Relaxed structures: La3In8Pb

The amount of Cd in La3In8Pb was varied, by putting it in place of one In atom (site 3 of 5) in cells of 24 and 12 atoms. In each cell the atoms and the lattice relaxed.

La3In8Pb (Pmmm), relaxed in r2SCAN (VASP):
{"group": "Pmmm", "cell": {"a": 4.773, "b": 4.827, "c": 14.299}, "sites": [["In", "1f", 0.5, 0.5, 0], ["In", "1g", 0, 0.5, 0.5], ["In", "2r", 0, 0.5, 0.1659], ["In", "2s", 0.5, 0, 0.1661], ["In", "2t", 0.5, 0.5, 0.3273], ["La", "1a", 0, 0, 0], ["La", "2q", 0, 0, 0.3339], ["Pb", "1d", 0.5, 0, 0.5]]}

La3In8Pb (Pmmm), relaxed in PBEsol (VASP):
{"group": "Pmmm", "cell": {"a": 4.707, "b": 4.759, "c": 14.125}, "sites": [["In", "1f", 0.5, 0.5, 0], ["In", "1g", 0, 0.5, 0.5], ["In", "2r", 0, 0.5, 0.1657], ["In", "2s", 0.5, 0, 0.1658], ["In", "2t", 0.5, 0.5, 0.3276], ["La", "1a", 0, 0, 0], ["La", "2q", 0, 0, 0.3335], ["Pb", "1d", 0.5, 0, 0.5]]}

La3In8Pb (Pmmm), relaxed in PBE+D3 (CP2K):
{"group": "Pmmm", "cell": {"a": 4.757, "b": 4.807, "c": 14.247}, "sites": [["In", "1f", 0.5, 0.5, 0], ["In", "1g", 0, 0.5, 0.5], ["In", "2r", 0, 0.5, 0.1659], ["In", "2s", 0.5, 0, 0.166], ["In", "2t", 0.5, 0.5, 0.3278], ["La", "1a", 0, 0, 0], ["La", "2q", 0, 0, 0.3333], ["Pb", "1d", 0.5, 0, 0.5]]}

Cd substituting for In (site 3 of 5) in La3In8Pb (Pmmm), 6.25% Cd, relaxed in r2SCAN (VASP):
{"group": "Fmmm", "cell": {"a": 9.541, "b": 9.659, "c": 28.523}, "sites": [["Cd", "4b", 0, 0, 0.5], ["In", "4a", 0, 0, 0], ["In", "8d", 0.25, 0, 0.25], ["In", "8i", 0, 0, 0.1617], ["In", "8i", 0, 0, 0.3367], ["In", "16m", 0, 0.2485, 0.4179], ["In", "16n", 0.2482, 0, 0.4178], ["La", "8e", 0.25, 0.25, 0], ["La", "16j", 0.25, 0.25, 0.1664], ["Pb", "8c", 0, 0.25, 0.25]]}

Cd substituting for In (site 3 of 5) in La3In8Pb (Pmmm), 6.25% Cd, relaxed in PBEsol (VASP):
{"group": "Fmmm", "cell": {"a": 9.417, "b": 9.527, "c": 28.144}, "sites": [["Cd", "4b", 0, 0, 0.5], ["In", "4a", 0, 0, 0], ["In", "8d", 0.25, 0, 0.25], ["In", "8i", 0, 0, 0.1623], ["In", "8i", 0, 0, 0.3364], ["In", "16m", 0, 0.2485, 0.418], ["In", "16n", 0.2482, 0, 0.4179], ["La", "8e", 0.25, 0.25, 0], ["La", "16j", 0.25, 0.25, 0.1664], ["Pb", "8c", 0, 0.25, 0.25]]}

Cd substituting for In (site 3 of 5) in La3In8Pb (Pmmm), 6.25% Cd, relaxed in PBE+D3 (CP2K):
{"group": "Fmmm", "cell": {"a": 9.509, "b": 9.619, "c": 28.407}, "sites": [["Cd", "4b", 0, 0, 0.5], ["In", "4a", 0, 0, 0], ["In", "8d", 0.25, 0, 0.25], ["In", "8i", 0, 0, 0.1627], ["In", "8i", 0, 0, 0.3369], ["In", "16m", 0, 0.2498, 0.4177], ["In", "16n", 0.2493, 0, 0.4176], ["La", "8e", 0.25, 0.25, 0], ["La", "16j", 0.25, 0.25, 0.1663], ["Pb", "8c", 0, 0.25, 0.25]]}

Cd substituting for In (site 3 of 5) in La3In8Pb (Pmmm), 12.5% Cd, relaxed in r2SCAN (VASP):
12
Lattice="0 0 4.7692 4.8308 0 0 0 14.2543 0" pbc="T T T"
La 0 0 0
In 2.415 2.33 0
La 0 4.752 0
In 2.415 7.127 0
La 0 9.502 0
In 2.415 11.924 0
Cd 2.415 0 2.385
In 0 2.336 2.385
In 2.415 4.627 2.385
Pb 0 7.127 2.385
In 2.415 9.627 2.385
In 0 11.918 2.385

Cd substituting for In (site 3 of 5) in La3In8Pb (Pmmm), 12.5% Cd, relaxed in PBEsol (VASP):
12
Lattice="0 0 4.7047 4.7647 0 0 0 14.0705 0" pbc="T T T"
La 0 0 0
In 2.382 2.297 0
La 0 4.689 0
In 2.382 7.035 0
La 0 9.382 0
In 2.382 11.774 0
Cd 2.382 0 2.352
In 0 2.302 2.352
In 2.382 4.58 2.352
Pb 0 7.035 2.352
In 2.382 9.49 2.352
In 0 11.768 2.352

Cd substituting for In (site 3 of 5) in La3In8Pb (Pmmm), 12.5% Cd, relaxed in PBE+D3 (CP2K):
12
Lattice="0 0 4.7546 4.8098 0 0 0 14.2093 0" pbc="T T T"
La 0 0 0
In 2.405 2.33 0
La 0 4.735 0
In 2.405 7.105 0
La 0 9.474 0
In 2.405 11.88 0
Cd 2.405 0 2.377
In 0 2.336 2.377
In 2.405 4.619 2.377
Pb 0 7.105 2.377
In 2.405 9.59 2.377
In 0 11.874 2.377
